Crystal record: CaSrHf2O6 (Pmm2)

CaSrHf2O6 was derived from BaSrHf2O6 (Pmm2; itself made from BaTiO3 by substitution) by replacing Ba by Ca.

We optimised the atoms and lattice with plane-wave PBE, keeping the symmetry. For comparison we relaxed it with the machine-learned potential MACE-MPA-0 and r2SCAN.

Computing times, on virtual CPUs of a shared Intel Xeon (Granite Rapids) server
Method | k-points | One run
PBE | 7×3×7 | 69 s on 1 CPU
r2SCAN | 7×3×7 | 1.8 min on 1 CPU
MACE-MPA-0 | n/a | 1.2 s on 1 CPU
One run is the wall time to compute the 10-atom cell from scratch, at fixed geometry with those k-points, plus any analysis of its bands, orbitals and charges, which differs between methods.

A machine-learned potential finds that this structure, once disturbed, distorts and gains at least 57 meV per atom.

The crystal is orthorhombic (Pmm2). Its primitive cell in POSCAR format:
CaSrHf2O6
1.0
4.1161 0 0
0 8.2331 0
0 0 4.2194
O Sr Ca Hf
6 1 1 2
Direct
0.5 0.7572 0.9728
0 0 0.9909
0 0.7434 0.4413
0.5 0.2428 0.9728
0 0.5 0.9586
0 0.2566 0.4413
0.5 0.5 0.3785
0.5 0 0.2934
0 0.7503 0.9152
0 0.2497 0.9152

Sr has 8 O at 2.72 to 2.88 Å; Ca has 4 O at 2.41 to 2.42 Å; Hf has 6 O at 2.00 to 2.22 Å.

Property | PBE | MACE-MPA-0 | r2SCAN
Band gap (eV) | 3.74 | n/a | 4.33
Formation energy (eV/atom) | −3.258 | −3.486 | −3.567
Volume per atom (Å³) | 14.30 | 14.19 | 13.93
Bulk modulus (GPa) | n/a | 138 | n/a
Harmonic-mean electron mass (m_e) | 0.651 | n/a | 0.644
Highest TO phonon at Γ (cm⁻¹) | 763 | 788 | n/a

In PBE the gap is indirect; the valence edge is mainly O p; the conduction edge is mainly Hf d.

At 0 K, PBE finds no imaginary vibration at the zone centre, though MACE-MPA-0 finds it unstable, with imaginary vibration in a supercell of 40 atoms (down to 143i cm⁻¹).